Relaxed structures: MnFePtNi5

In MnFePtNi5, every Ni atom was replaced by Co or Pd. Each began in the structure of MnFePtNi5, and the atoms and the lattice relaxed within its symmetry.

MnFePtPd5 (Pmmm), held on the lattice of MnFePtNi5, spin-polarized, relaxed in PBEsol (VASP):
{"group": "Pmmm", "cell": {"a": 3.558, "b": 5.057, "c": 5.075}, "sites": [["Fe", "1a", 0, 0, 0], ["Mn", "1g", 0, 0.5, 0.5], ["Pd", "1e", 0, 0.5, 0], ["Pd", "4v", 0.5, 0.25, 0.2478], ["Pt", "1c", 0, 0, 0.5]]}
